Relaxed structures: NaScNCl

One point defect at a time was put into NaScNCl: N vacancy; Sc-on-Na antisite. The perfect cell has 52 atoms. Its lattice was held, and the atoms relaxed.

NaScNCl (R3m), relaxed in PBEsol:
{"group": "R3m", "cell": {"a": 3.378, "c": 19.122}, "sites": [["Cl", "3a", 0, 0, 0.7427], ["N", "3a", 0, 0, 0.2677], ["Na", "3a", 0, 0, 0.5145], ["Sc", "3a", 0, 0, 0.9751]]}

A neutral N vacancy in NaScNCl (R3m), 52-atom cell, spin-polarized, relaxed in PBEsol:
{"group": "R3", "cell": {"a": 12.179, "c": 19.122}, "sites": [["Cl", "3a", 0, 0, 0.2809], ["Cl", "9b", 0.0258, 0.4358, 0.9478], ["Cl", "9b", 0.0512, 0.8712, 0.6126], ["Cl", "9b", 0.1029, 0.7421, 0.9485], ["Cl", "9b", 0.1781, 0.051, 0.9468], ["N", "9b", 0.0254, 0.436, 0.4734], ["N", "9b", 0.0514, 0.8722, 0.1392], ["N", "9b", 0.1023, 0.7432, 0.473], ["N", "9b", 0.1795, 0.051, 0.4722], ["Na", "3a", 0, 0, 0.0527], ["Na", "9b", 0.0262, 0.4361, 0.7197], ["Na", "9b", 0.0519, 0.8726, 0.3866], ["Na", "9b", 0.1024, 0.7457, 0.7196], ["Na", "9b", 0.1811, 0.0518, 0.7188], ["Sc", "3a", 0, 0, 0.5132], ["Sc", "9b", 0.0262, 0.4365, 0.1806], ["Sc", "9b", 0.0543, 0.8642, 0.8503], ["Sc", "9b", 0.1038, 0.7445, 0.1798], ["Sc", "9b", 0.1785, 0.0507, 0.1802]]}

A neutral Sc-on-Na antisite in NaScNCl (R3m), 52-atom cell, spin-polarized, relaxed in PBEsol:
{"group": "R3", "cell": {"a": 12.179, "c": 19.122}, "sites": [["Cl", "3a", 0, 0, 0.1267], ["Cl", "9b", 0.0247, 0.4359, 0.7928], ["Cl", "9b", 0.0507, 0.8712, 0.4598], ["Cl", "9b", 0.1022, 0.7422, 0.7929], ["Cl", "9b", 0.1744, 0.0501, 0.7993], ["N", "3a", 0, 0, 0.6535], ["N", "9b", 0.031, 0.4368, 0.3197], ["N", "9b", 0.0483, 0.8796, 0.9782], ["N", "9b", 0.1001, 0.7416, 0.319], ["N", "9b", 0.1802, 0.0517, 0.3182], ["Na", "9b", 0.0246, 0.4328, 0.5652], ["Na", "9b", 0.0504, 0.8714, 0.232], ["Na", "9b", 0.1033, 0.7467, 0.5654], ["Na", "9b", 0.1787, 0.0521, 0.5663], ["Sc", "3a", 0, 0, 0.3588], ["Sc", "3a", 0, 0, 0.9171], ["Sc", "9b", 0.0271, 0.4389, 0.0263], ["Sc", "9b", 0.0511, 0.872, 0.6939], ["Sc", "9b", 0.1013, 0.7481, 0.0244], ["Sc", "9b", 0.1875, 0.0534, 0.0279]]}
